Relaxed structures: P

Hydrostatic pressure was applied to P. The atoms and the lattice relaxed at each pressure.

P (Pa-3), unstable to distortion according to a learned potential, relaxed in HSE06+D3(BJ) (VASP):
{"group": "Pa-3", "cell": {"a": 6.317}, "sites": [["P", "8c", 0.0862, 0.0862, 0.0862]]}

P (started in Pa-3), at 1.5 GPa, relaxed in r2SCAN+D3(BJ) (VASP):
{"group": "Pm-3m", "cell": {"a": 2.401}, "sites": [["P", "1b", 0.5, 0.5, 0.5]]}

P (started in Pa-3), at 1.5 GPa, relaxed in rev-vdW-DF2 (VASP):
{"group": "Pm-3m", "cell": {"a": 2.434}, "sites": [["P", "1b", 0.5, 0.5, 0.5]]}

P (started in Pa-3), at 1.5 GPa, relaxed in HSE06+D3(BJ) (VASP):
{"group": "Pm-3m", "cell": {"a": 2.363}, "sites": [["P", "1b", 0.5, 0.5, 0.5]]}

P (started in Pa-3), at 1.5 GPa, relaxed in LDA (SIESTA):
{"group": "Pm-3m", "cell": {"a": 2.402}, "sites": [["P", "1b", 0.5, 0.5, 0.5]]}

P (started in Pa-3), at 3 GPa, relaxed in r2SCAN+D3(BJ) (VASP):
{"group": "Pm-3m", "cell": {"a": 2.392}, "sites": [["P", "1b", 0.5, 0.5, 0.5]]}

P (started in Pa-3), at 3 GPa, relaxed in rev-vdW-DF2 (VASP):
{"group": "Pm-3m", "cell": {"a": 2.423}, "sites": [["P", "1b", 0.5, 0.5, 0.5]]}

P (started in Pa-3), at 3 GPa, relaxed in HSE06+D3(BJ) (VASP):
{"group": "Pm-3m", "cell": {"a": 2.356}, "sites": [["P", "1b", 0.5, 0.5, 0.5]]}

P (started in Pa-3), at 3 GPa, relaxed in LDA (SIESTA):
{"group": "Pm-3m", "cell": {"a": 2.393}, "sites": [["P", "1b", 0.5, 0.5, 0.5]]}

P (started in Pa-3), at 4.5 GPa, relaxed in r2SCAN+D3(BJ) (VASP):
{"group": "Pm-3m", "cell": {"a": 2.384}, "sites": [["P", "1b", 0.5, 0.5, 0.5]]}

P (started in Pa-3), at 4.5 GPa, relaxed in rev-vdW-DF2 (VASP):
{"group": "Pm-3m", "cell": {"a": 2.413}, "sites": [["P", "1b", 0.5, 0.5, 0.5]]}

P (started in Pa-3), at 4.5 GPa, relaxed in HSE06+D3(BJ) (VASP):
{"group": "Pm-3m", "cell": {"a": 2.35}, "sites": [["P", "1b", 0.5, 0.5, 0.5]]}

P (started in Pa-3), at 4.5 GPa, relaxed in LDA (SIESTA):
{"group": "Pm-3m", "cell": {"a": 2.385}, "sites": [["P", "1b", 0.5, 0.5, 0.5]]}

P (started in Pa-3), at 6 GPa, relaxed in r2SCAN+D3(BJ) (VASP):
{"group": "Pm-3m", "cell": {"a": 2.376}, "sites": [["P", "1b", 0.5, 0.5, 0.5]]}

P (started in Pa-3), at 6 GPa, relaxed in rev-vdW-DF2 (VASP):
{"group": "Pm-3m", "cell": {"a": 2.404}, "sites": [["P", "1b", 0.5, 0.5, 0.5]]}

P (started in Pa-3), at 6 GPa, relaxed in HSE06+D3(BJ) (VASP):
{"group": "Pm-3m", "cell": {"a": 2.343}, "sites": [["P", "1b", 0.5, 0.5, 0.5]]}

P (started in Pa-3), at 6 GPa, relaxed in LDA (SIESTA):
{"group": "Pm-3m", "cell": {"a": 2.377}, "sites": [["P", "1b", 0.5, 0.5, 0.5]]}
